Computed properties of CoPdSi (F-43m)

This crystal was derived from PtPdSi (I-4m2; itself made from Pt2Si by substitution) by replacing Pt by Co.

Structure relaxed by PBE in the program VASP. Also run on that structure: SCAN (GPAW). Relaxed separately: the machine-learned potential PET-OMat-S.

Computing times, on virtual CPUs of a shared server
Method | k-points | One run
PBE (VASP) | 11×11×11 | not given
SCAN (GPAW) | 11×11×11 | 1.9 min on 2 CPUs
PET-OMat-S | n/a | under 1 s on 1 CPU
One run is the wall time to compute the 3-atom cell from scratch, at fixed geometry with those k-points, plus any analysis of its bands, orbitals and charges, which differs between methods.

The density of states is a broadened average over interpolated bands, and can be 20% or more from the value at the Fermi level itself. The properties listed below are for a state with no moment on Co. The Fermi velocity is from interpolated bands, which at times puts it 10 to 20% too low.

data_CoPdSi
_symmetry_space_group_name_H-M 'F-43m'
_symmetry_Int_Tables_number 216
_cell_length_a 5.504
_cell_length_b 5.504
_cell_length_c 5.504
_cell_angle_alpha 90
_cell_angle_beta 90
_cell_angle_gamma 90
loop_
_atom_site_label
_atom_site_fract_x
_atom_site_fract_y
_atom_site_fract_z
Si1 0 0 0
Pd1 0.25 0.25 0.75
Co1 0.25 0.25 0.25

Property | Method and value
Formation energy (eV/atom) | PBE gives −0.391, PET-OMat-S gives −0.405
Volume per atom (Å³) | PBE gives 13.89, PET-OMat-S gives 13.90
Bulk modulus (GPa) | PBE gives 173, PET-OMat-S gives 168
Density of states at E_F (states/eV per atom) | PBE gives 0.62, SCAN gives 0.53
Shear modulus (GPa) | PBE gives 59, PET-OMat-S gives 57
Debye temperature from elasticity (K) | PBE gives 385, PET-OMat-S gives 378
Highest phonon at Γ (cm⁻¹) | PBE gives 360, PET-OMat-S gives 360
Mean Fermi velocity (10⁵ m/s) | PBE gives 4.3, SCAN gives 5.3

It has no band gap in PBE, and the states at the Fermi level are mainly Co d.

At 0 K, PBE finds no imaginary vibration at the zone centre.